Relaxed structures: YCuMnTe3

In YCuMnTe3, one Mn atom in 6 was replaced by Fe or Ga. All runs used one cell of 36 atoms, in which the atoms and the lattice relaxed.

YCuMnTe3 (Cmcm), spin-polarized, relaxed in r2SCAN+rVV10:
{"group": "Cmcm", "cell": {"a": 4.13, "b": 14.514, "c": 11.306}, "sites": [["Cu", "4c", 0, 0.4788, 0.25], ["Mn", "4c", 0, 0.1335, 0.75], ["Te", "4c", 0, 0.0856, 0.25], ["Te", "8f", 0, 0.3528, 0.0741], ["Y", "4a", 0, 0, 0]]}

Fe substituting for Mn in YCuMnTe3 (Cmcm), 1 in 6, spin-polarized, relaxed in r2SCAN+rVV10:
{"group": "Amm2", "cell": {"a": 11.307, "b": 12.392, "c": 14.471}, "sites": [["Cu", "2a", 0, 0, 0.8108], ["Cu", "2b", 0.5, 0, 0.8533], ["Cu", "4d", 0, 0.1707, 0.3154], ["Cu", "4e", 0.5, 0.1662, 0.3533], ["Fe", "2a", 0, 0, 0.2251], ["Mn", "2b", 0.5, 0, 0.4669], ["Mn", "4d", 0, 0.1666, 0.6973], ["Mn", "4e", 0.5, 0.1665, 0.966], ["Te", "2a", 0, 0, 0.4197], ["Te", "2b", 0.5, 0, 0.2452], ["Te", "4c", 0.1757, 0, 0.6847], ["Te", "4c", 0.3239, 0, 0.9795], ["Te", "4d", 0, 0.1644, 0.9205], ["Te", "4e", 0.5, 0.1669, 0.7464], ["Te", "8f", 0.1715, 0.165, 0.1864], ["Te", "8f", 0.3241, 0.1665, 0.4797], ["Y", "4c", 0.2522, 0, 0.3304], ["Y", "8f", 0.2497, 0.1671, 0.8319]]}

Fe substituting for Mn in YCuMnTe3 (Cmcm), 1 in 6, spin-polarized, relaxed in rVV10:
{"group": "Amm2", "cell": {"a": 11.256, "b": 12.411, "c": 14.533}, "sites": [["Cu", "2a", 0, 0, 0.815], ["Cu", "2b", 0.5, 0, 0.85], ["Cu", "4d", 0, 0.1698, 0.32], ["Cu", "4e", 0.5, 0.1695, 0.3488], ["Fe", "2a", 0, 0, 0.2214], ["Mn", "2b", 0.5, 0, 0.4562], ["Mn", "4d", 0, 0.1678, 0.7029], ["Mn", "4e", 0.5, 0.1665, 0.9634], ["Te", "2a", 0, 0, 0.4281], ["Te", "2b", 0.5, 0, 0.2416], ["Te", "4c", 0.1747, 0, 0.6829], ["Te", "4c", 0.3249, 0, 0.9824], ["Te", "4d", 0, 0.1643, 0.9274], ["Te", "4e", 0.5, 0.1655, 0.7388], ["Te", "8f", 0.1708, 0.1652, 0.1836], ["Te", "8f", 0.3255, 0.1666, 0.4823], ["Y", "4c", 0.2446, 0, 0.3314], ["Y", "8f", 0.2496, 0.1678, 0.8321]]}

Ga substituting for Mn in YCuMnTe3 (Cmcm), 1 in 6, spin-polarized, relaxed in r2SCAN+rVV10:
{"group": "Amm2", "cell": {"a": 11.273, "b": 12.334, "c": 14.561}, "sites": [["Cu", "2a", 0, 0, 0.8168], ["Cu", "2b", 0.5, 0, 0.8594], ["Cu", "4d", 0, 0.1571, 0.3093], ["Cu", "4e", 0.5, 0.1689, 0.3565], ["Ga", "2a", 0, 0, 0.1005], ["Mn", "2b", 0.5, 0, 0.4648], ["Mn", "4d", 0, 0.1697, 0.704], ["Mn", "4e", 0.5, 0.1677, 0.9722], ["Te", "2a", 0, 0, 0.4253], ["Te", "2b", 0.5, 0, 0.2516], ["Te", "4c", 0.1743, 0, 0.69], ["Te", "4c", 0.3243, 0, 0.9857], ["Te", "4d", 0, 0.1709, 0.9201], ["Te", "4e", 0.5, 0.1648, 0.7504], ["Te", "8f", 0.1781, 0.1699, 0.1904], ["Te", "8f", 0.3243, 0.1659, 0.483], ["Y", "4c", 0.2419, 0, 0.3332], ["Y", "8f", 0.2505, 0.1664, 0.8363]]}

Ga substituting for Mn in YCuMnTe3 (Cmcm), 1 in 6, spin-polarized, relaxed in rVV10:
{"group": "Amm2", "cell": {"a": 11.293, "b": 12.434, "c": 14.632}, "sites": [["Cu", "2a", 0, 0, 0.8214], ["Cu", "2b", 0.5, 0, 0.8568], ["Cu", "4d", 0, 0.1556, 0.311], ["Cu", "4e", 0.5, 0.1692, 0.3526], ["Ga", "2a", 0, 0, 0.0966], ["Mn", "2b", 0.5, 0, 0.4598], ["Mn", "4d", 0, 0.1701, 0.7098], ["Mn", "4e", 0.5, 0.1682, 0.9678], ["Te", "2a", 0, 0, 0.4295], ["Te", "2b", 0.5, 0, 0.246], ["Te", "4c", 0.1724, 0, 0.6888], ["Te", "4c", 0.3259, 0, 0.9887], ["Te", "4d", 0, 0.1725, 0.9249], ["Te", "4e", 0.5, 0.1641, 0.7452], ["Te", "8f", 0.1792, 0.1727, 0.1894], ["Te", "8f", 0.3256, 0.1651, 0.4848], ["Y", "4c", 0.2417, 0, 0.3328], ["Y", "8f", 0.2513, 0.1654, 0.8375]]}
